Computed properties of Mn2Co3Pt3 (P-4m2)

Mn2Co3Pt3 was built from Mn2Co3Ni3 (P-4m2; itself made from Ni3Fe by substitution) by replacing Ni by Pt.

PBE: plane-wave DFT (VASP), gave the structure
MACE-MPA-0: machine-learned potential, relaxed for itself
revTPSS: meta-GGA DFT (VASP), at the PBE geometry

Computing times, on virtual CPUs of a shared server
Method | k-points | One run
PBE (VASP) | 10×10×5 | 3.3 min on 4 CPUs
revTPSS (VASP) | 10×10×5 | 11 min on 12 CPUs
MACE-MPA-0 | n/a | under 1 s on 1 CPU
One run is the wall time to compute the 8-atom cell from scratch, at fixed geometry with those k-points, plus any analysis of its bands, orbitals and charges, which differs between methods.

The density of states is a broadened average over interpolated bands, and can be 20% or more from the value at the Fermi level itself. The formation energy's elemental references include antiferromagnetic fcc Mn. Bulk Mn2Co3Pt3 was computed with parallel spins. At its relaxed geometry under PBE, one antiparallel start ends about 35 meV per magnetic atom higher, and no other order was tried.

Formation energy (eV/atom): PBE gives −0.146, MACE-MPA-0 gives −0.195
Spin moment per atom (μB): PBE gives 1.48, revTPSS gives 1.60
Volume per atom (Å³): PBE gives 13.28, MACE-MPA-0 gives 13.50
Bulk modulus (GPa): MACE-MPA-0 gives 203
Density of states at E_F (states/eV per atom): PBE gives 1.36, revTPSS gives 1.21

It has no band gap in PBE, and the states at the Fermi level are mainly Co d, Pt d and Mn d.

At 0 K, MACE-MPA-0 finds no imaginary vibration in a supercell of 32 atoms.

The crystal is tetragonal (P-4m2). Its primitive cell in POSCAR format:
Mn2Co3Pt3
1.0
3.7677 0 0
0 3.7677 0
0 0 7.4857
Mn Co Pt
2 3 3
Direct
0 0 0
0 0 0.5
0.5 0.5 0
0.5 0 0.235
0 0.5 0.765
0 0.5 0.2376
0.5 0.5 0.5
0.5 0 0.7624